Relaxed structures: Mg2CdZnTe4

In Mg2CdZnTe4, every Te atom was replaced by O, S or Se. Each began in the structure of Mg2CdZnTe4, and the atoms and the lattice relaxed within its symmetry.

Mg2CdZnTe4 (Amm2), relaxed in PBEsol (our DFT code):
{"group": "Amm2", "cell": {"a": 4.487, "b": 8.994, "c": 12.745}, "sites": [["Cd", "2a", 0, 0, 0.9989], ["Mg", "4e", 0.5, 0.2472, 0.75], ["Te", "2b", 0.5, 0, 0.128], ["Te", "2b", 0.5, 0, 0.6159], ["Te", "4d", 0, 0.2396, 0.3785], ["Zn", "2a", 0, 0, 0.5002]]}

Mg2CdZnTe4 (Amm2), relaxed in LDA (VASP):
{"group": "Amm2", "cell": {"a": 4.444, "b": 8.909, "c": 12.632}, "sites": [["Cd", "2a", 0, 0, 0.999], ["Mg", "4e", 0.5, 0.2468, 0.75], ["Te", "2b", 0.5, 0, 0.1282], ["Te", "2b", 0.5, 0, 0.6155], ["Te", "4d", 0, 0.2395, 0.3786], ["Zn", "2a", 0, 0, 0.5001]]}

Mg2CdZnTe4 (Amm2), relaxed in r2SCAN+rVV10 (our DFT code):
{"group": "Amm2", "cell": {"a": 4.496, "b": 9.019, "c": 12.756}, "sites": [["Cd", "2a", 0, 0, 0.9986], ["Mg", "4e", 0.5, 0.2476, 0.75], ["Te", "2b", 0.5, 0, 0.1288], ["Te", "2b", 0.5, 0, 0.617], ["Te", "4d", 0, 0.2393, 0.3777], ["Zn", "2a", 0, 0, 0.5003]]}

Mg2CdZnO4 (Amm2), relaxed in r2SCAN (our DFT code):
{"group": "Amm2", "cell": {"a": 3.302, "b": 6.666, "c": 9.353}, "sites": [["Cd", "2a", 0, 0, 0.9967], ["Mg", "4e", 0.5, 0.2482, 0.2501], ["O", "2b", 0.5, 0, 0.1431], ["O", "2b", 0.5, 0, 0.6281], ["O", "4d", 0, 0.2324, 0.366], ["Zn", "2a", 0, 0, 0.5]]}

Mg2CdZnO4 (Amm2), relaxed in PBEsol (our DFT code):
{"group": "Amm2", "cell": {"a": 3.31, "b": 6.684, "c": 9.291}, "sites": [["Cd", "2a", 0, 0, 0.996], ["Mg", "4e", 0.5, 0.2484, 0.25], ["O", "2b", 0.5, 0, 0.1421], ["O", "2b", 0.5, 0, 0.6279], ["O", "4d", 0, 0.2319, 0.3667], ["Zn", "2a", 0, 0, 0.5006]]}

Mg2CdZnO4 (Amm2), relaxed in LDA (VASP):
{"group": "Amm2", "cell": {"a": 3.277, "b": 6.628, "c": 9.188}, "sites": [["Cd", "2a", 0, 0, 0.9955], ["Mg", "4e", 0.5, 0.2486, 0.25], ["O", "2b", 0.5, 0, 0.1431], ["O", "2b", 0.5, 0, 0.6282], ["O", "4d", 0, 0.2311, 0.3663], ["Zn", "2a", 0, 0, 0.5007]]}

Mg2CdZnO4 (Amm2), relaxed in r2SCAN+rVV10 (our DFT code):
{"group": "Amm2", "cell": {"a": 3.292, "b": 6.65, "c": 9.324}, "sites": [["Cd", "2a", 0, 0, 0.9965], ["Mg", "4e", 0.5, 0.2483, 0.25], ["O", "2b", 0.5, 0, 0.1431], ["O", "2b", 0.5, 0, 0.6283], ["O", "4d", 0, 0.2321, 0.3659], ["Zn", "2a", 0, 0, 0.5002]]}

Mg2CdZnS4 (Amm2), relaxed in PBEsol (our DFT code):
{"group": "Amm2", "cell": {"a": 3.972, "b": 7.982, "c": 11.202}, "sites": [["Cd", "2a", 0, 0, 0.9978], ["Mg", "4e", 0.5, 0.2485, 0.75], ["S", "2b", 0.5, 0, 0.1311], ["S", "2b", 0.5, 0, 0.6181], ["S", "4d", 0, 0.2367, 0.3763], ["Zn", "2a", 0, 0, 0.5005]]}

Mg2CdZnS4 (Amm2), relaxed in LDA (VASP):
{"group": "Amm2", "cell": {"a": 3.936, "b": 7.912, "c": 11.097}, "sites": [["Cd", "2a", 0, 0, 0.9977], ["Mg", "4e", 0.5, 0.248, 0.75], ["S", "2b", 0.5, 0, 0.1316], ["S", "2b", 0.5, 0, 0.6178], ["S", "4d", 0, 0.2363, 0.3762], ["Zn", "2a", 0, 0, 0.5006]]}

Mg2CdZnS4 (Amm2), relaxed in r2SCAN+rVV10 (our DFT code):
{"group": "Amm2", "cell": {"a": 3.976, "b": 7.996, "c": 11.219}, "sites": [["Cd", "2a", 0, 0, 0.9977], ["Mg", "4e", 0.5, 0.2488, 0.75], ["S", "2b", 0.5, 0, 0.1321], ["S", "2b", 0.5, 0, 0.6192], ["S", "4d", 0, 0.2365, 0.3753], ["Zn", "2a", 0, 0, 0.5004]]}

Mg2CdZnSe4 (Amm2), relaxed in PBEsol (our DFT code):
{"group": "Amm2", "cell": {"a": 4.167, "b": 8.364, "c": 11.772}, "sites": [["Cd", "2a", 0, 0, 0.9982], ["Mg", "4e", 0.5, 0.248, 0.75], ["Se", "2b", 0.5, 0, 0.1303], ["Se", "2b", 0.5, 0, 0.6176], ["Se", "4d", 0, 0.2378, 0.3767], ["Zn", "2a", 0, 0, 0.5005]]}

Mg2CdZnSe4 (Amm2), relaxed in LDA (VASP):
{"group": "Amm2", "cell": {"a": 4.128, "b": 8.288, "c": 11.66}, "sites": [["Cd", "2a", 0, 0, 0.9981], ["Mg", "4e", 0.5, 0.2476, 0.75], ["Se", "2b", 0.5, 0, 0.1307], ["Se", "2b", 0.5, 0, 0.6174], ["Se", "4d", 0, 0.2374, 0.3767], ["Zn", "2a", 0, 0, 0.5005]]}

Mg2CdZnSe4 (Amm2), relaxed in r2SCAN+rVV10 (our DFT code):
{"group": "Amm2", "cell": {"a": 4.168, "b": 8.372, "c": 11.773}, "sites": [["Cd", "2a", 0, 0, 0.998], ["Mg", "4e", 0.5, 0.2483, 0.75], ["Se", "2b", 0.5, 0, 0.1312], ["Se", "2b", 0.5, 0, 0.6187], ["Se", "4d", 0, 0.2375, 0.3758], ["Zn", "2a", 0, 0, 0.5005]]}
